Relaxed structures: TiS2

In strained TiS2, one S atom in 18 was replaced by N, P or Sb. All runs used one cell of 27 atoms, in which the atoms and the lattice normal to the strained plane relaxed.

N substituting for S in TiS2 (P-3m1), under +1.5% of biaxial strain in the (0001) plane, 1 in 18, relaxed in PBE+D3(BJ) (VASP):
{"group": "R3m", "cell": {"a": 10.235, "c": 16.288}, "sites": [["N", "3a", 0, 0, 0.9394], ["S", "3a", 0, 0, 0.3095], ["S", "3a", 0, 0, 0.6427], ["S", "9b", 0.2203, 0.4405, 0.4685], ["S", "9b", 0.2206, 0.4413, 0.805], ["S", "9b", 0.2222, 0.1111, 0.4711], ["S", "18c", 0.0008, 0.3316, 0.9757], ["Ti", "9b", 0.1005, 0.2011, 0.8947], ["Ti", "9b", 0.1087, 0.5543, 0.2246], ["Ti", "9b", 0.1099, 0.2198, 0.221]]}

P substituting for S in TiS2 (P-3m1), under +1.5% of biaxial strain in the (0001) plane, 1 in 18, relaxed in PBE+D3(BJ) (VASP):
{"group": "R3m", "cell": {"a": 10.235, "c": 16.271}, "sites": [["P", "3a", 0, 0, 0.9794], ["S", "3a", 0, 0, 0.3084], ["S", "3a", 0, 0, 0.6419], ["S", "9b", 0.2194, 0.1097, 0.135], ["S", "9b", 0.222, 0.444, 0.4693], ["S", "9b", 0.2222, 0.4443, 0.1358], ["S", "18c", 0.0003, 0.334, 0.3083], ["Ti", "9b", 0.1103, 0.2205, 0.8888], ["Ti", "9b", 0.111, 0.2221, 0.5556], ["Ti", "9b", 0.111, 0.5555, 0.8889]]}

Sb substituting for S in TiS2 (P-3m1), under +1.5% of biaxial strain in the (0001) plane, 1 in 18, relaxed in PBE+D3(BJ) (VASP):
{"group": "R3m", "cell": {"a": 10.235, "c": 16.558}, "sites": [["S", "3a", 0, 0, 0.3088], ["S", "3a", 0, 0, 0.6402], ["S", "9b", 0.2128, 0.1064, 0.1354], ["S", "9b", 0.2215, 0.443, 0.1365], ["S", "9b", 0.2216, 0.1108, 0.8036], ["S", "18c", 0.0031, 0.3349, 0.64], ["Sb", "3a", 0, 0, 0.9994], ["Ti", "9b", 0.1, 0.55, 0.5487], ["Ti", "9b", 0.1092, 0.5546, 0.8926], ["Ti", "9b", 0.1098, 0.2195, 0.5539]]}
